Relaxed structures: NaLuO2

Films of NaLuO2 were cut with (10-10) or (11-20) faces. Each has the bulk's composition, and bare surfaces. Indices refer to the conventional cell of the ordered crystal (R-3m). The in-plane lattice was held at the bulk's, and all atoms relaxed.

NaLuO2 (R-3m), relaxed in HSE06:
{"group": "R-3m", "cell": {"a": 3.33, "c": 16.526}, "sites": [["Lu", "3b", 0, 0, 0.5], ["Na", "3a", 0, 0, 0], ["O", "6c", 0, 0, 0.2366]]}

NaLuO2 (R-3m), relaxed in PBEsol:
{"group": "R-3m", "cell": {"a": 3.306, "c": 16.474}, "sites": [["Lu", "3b", 0, 0, 0.5], ["Na", "3a", 0, 0, 0], ["O", "6c", 0, 0, 0.2367]]}

The (10-10) surface of NaLuO2 (R-3m), 9.5 Å film, relaxed in HSE06:
40
Lattice="16.5265 0 0 0 3.3298 0 0 0 21.5896" pbc="T T F"
Na 10.002 1.665 5.974
O 14.977 1.665 6.54
O 12.134 1.665 6.684
Na 4.909 0 6.987
Lu 13.473 0 6.987
O 8.919 0 7.118
Lu 0.336 1.665 7.34
O 5.986 1.665 7.685
O 2.412 1.665 7.965
Na 10.876 0 8.201
Lu 7.943 1.665 8.231
O 0.085 0 8.566
O 13.28 0 9.139
Lu 2.249 0 9.439
Na 15.136 1.665 9.658
O 7.695 0 9.848
Na 5.464 1.665 9.794
O 10.333 1.665 9.816
Lu 12.5 1.665 10.556
O 3.958 0 10.78
O 1.551 1.665 10.809
Lu 9.535 0 11.034
O 14.341 1.665 11.741
Na 0.045 0 11.795
O 11.702 0 11.773
Na 6.9 0 11.932
Lu 3.26 1.665 12.15
O 8.755 1.665 12.451
O 5.424 1.665 13.024
Lu 14.092 0 13.358
Na 11.16 1.665 13.389
O 3.097 0 13.625
O 16.049 0 13.905
Lu 5.172 0 14.249
O 13.116 1.665 14.471
Na 0.599 1.665 14.603
Lu 8.563 1.665 14.603
O 9.901 0 14.906
O 7.059 0 15.05
Na 12.033 0 15.616

The (10-10) surface of NaLuO2 (R-3m), 9.5 Å film, relaxed in PBEsol:
40
Lattice="16.474 0 0 0 3.3061 0 0 0 21.5896" pbc="T T F"
Na 9.975 1.653 5.978
O 14.941 1.653 6.579
O 12.109 1.653 6.711
Na 4.857 0 7.011
Lu 13.446 0 7.023
O 8.888 0 7.132
Lu 0.355 1.653 7.36
O 5.971 1.653 7.698
O 2.433 1.653 7.975
Na 10.847 0 8.21
Lu 7.919 1.653 8.241
O 0.1 0 8.59
O 13.243 0 9.154
Lu 2.26 0 9.444
Na 15.078 1.653 9.647
O 7.674 0 9.849
Na 5.453 1.653 9.811
O 10.303 1.653 9.818
Lu 12.458 1.653 10.567
O 3.946 0 10.795
O 1.545 1.653 10.795
Lu 9.507 0 11.023
O 14.291 1.653 11.74
Na 0.039 0 11.778
O 11.663 0 11.771
Na 6.887 0 11.942
Lu 3.231 1.653 12.146
O 8.722 1.653 12.435
O 5.392 1.653 13
Lu 14.046 0 13.348
Na 11.118 1.653 13.38
O 3.058 0 13.614
O 15.994 0 13.891
Lu 5.137 0 14.229
O 13.078 1.653 14.458
Na 0.634 1.653 14.579
Lu 8.519 1.653 14.567
O 9.856 0 14.879
O 7.024 0 15.011
Na 11.99 0 15.612

The (10-10) surface of NaLuO2 (R-3m), 9.5 Å film, relaxed in r2SCAN:
40
Lattice="16.4421 0 0 0 3.3168 0 0 0 21.5896" pbc="T T F"
Na 9.928 1.658 5.975
O 14.905 1.658 6.557
O 12.06 1.658 6.701
Na 4.804 0 7.048
Lu 13.402 0 6.998
O 8.856 0 7.133
Lu 0.356 1.658 7.336
O 5.931 1.658 7.72
O 2.437 1.658 7.959
Na 10.819 0 8.203
Lu 7.885 1.658 8.243
O 0.098 0 8.566
O 13.217 0 9.138
Lu 2.26 0 9.438
Na 15.049 1.658 9.615
O 10.275 1.658 9.813
O 7.634 0 9.87
Na 5.474 1.658 9.852
Lu 12.442 1.658 10.561
O 3.942 0 10.803
O 1.539 1.658 10.787
Lu 9.481 0 11.029
Na 0.007 0 11.737
O 14.288 1.658 11.719
O 11.647 0 11.777
Na 6.873 0 11.975
Lu 3.221 1.658 12.152
O 8.705 1.658 12.451
O 5.383 1.658 13.024
Lu 14.037 0 13.346
Na 11.104 1.658 13.386
O 3.044 0 13.631
O 15.992 0 13.87
Lu 5.125 0 14.254
Na 0.677 1.658 14.542
O 13.066 1.658 14.456
Lu 8.521 1.658 14.592
O 9.863 0 14.888
O 7.018 0 15.032
Na 11.995 0 15.615

The (11-20) surface of NaLuO2 (R-3m), 9.9 Å film, relaxed in HSE06:
24
Lattice="5.8346 -0.0072 0 -1.8936 5.4477 0 0 0 21.2653" pbc="T T F"
Lu 2.917 -0.004 6.636
O 1.235 1.313 6.592
Na -0.947 2.724 6.618
O 2.706 4.127 6.592
Lu 1.971 2.72 8.012
Na 0 0 8.083
O 3.716 1.28 8.086
O 0.225 4.161 8.086
O 1.199 1.43 9.827
Na -0.947 2.724 9.838
O 2.742 4.01 9.827
Lu 2.917 -0.004 9.867
Na 0 0 11.427
O 3.689 1.286 11.439
Lu 1.971 2.72 11.399
O 0.252 4.154 11.439
O 1.172 1.437 13.179
Na -0.947 2.724 13.182
O 2.769 4.004 13.179
Lu 2.917 -0.004 13.253
Na 0 0 14.648
Lu 1.971 2.72 14.629
O 3.653 1.404 14.673
O 0.288 4.037 14.673

The (11-20) surface of NaLuO2 (R-3m), 9.9 Å film, relaxed in PBEsol:
24
Lattice="5.8136 0 0 -1.8801 5.4089 0 0 0 21.2653" pbc="T T F"
O 1.229 1.309 6.617
Na -0.94 2.704 6.604
O 2.705 4.1 6.617
Lu 2.907 0 6.669
Lu 1.967 2.704 8.029
Na 0 0 8.11
O 3.706 1.274 8.108
O 0.228 4.135 8.108
O 1.193 1.421 9.832
Na -0.94 2.704 9.831
O 2.741 3.988 9.832
Lu 2.907 0 9.876
Na 0 0 11.434
O 3.681 1.283 11.434
Lu 1.967 2.704 11.389
O 0.253 4.125 11.434
Lu 2.907 0 13.236
O 1.168 1.431 13.157
Na -0.94 2.704 13.155
O 2.766 3.978 13.157
O 3.645 1.396 14.648
Lu 1.967 2.704 14.596
O 0.289 4.013 14.648
Na 0 0 14.662

The (11-20) surface of NaLuO2 (R-3m), 9.9 Å film, relaxed in r2SCAN:
24
Lattice="5.8056 -0.0094 0 -1.8862 5.4265 0 0 0 21.2653" pbc="T T F"
O 1.219 1.309 6.607
Na -0.943 2.713 6.606
O 2.7 4.108 6.607
Lu 2.903 -0.005 6.653
Lu 1.96 2.709 8.022
Na 0 0 8.11
O 3.704 1.273 8.1
O 0.216 4.144 8.1
O 1.184 1.421 9.828
Na -0.943 2.713 9.828
O 2.736 3.996 9.828
Lu 2.903 -0.005 9.872
Na 0 0 11.437
O 3.679 1.283 11.437
Lu 1.96 2.709 11.394
O 0.241 4.135 11.437
Lu 2.903 -0.005 13.244
O 1.159 1.431 13.165
Na -0.943 2.713 13.156
O 2.761 3.986 13.165
Lu 1.96 2.709 14.612
Na 0 0 14.659
O 3.643 1.395 14.658
O 0.276 4.022 14.658
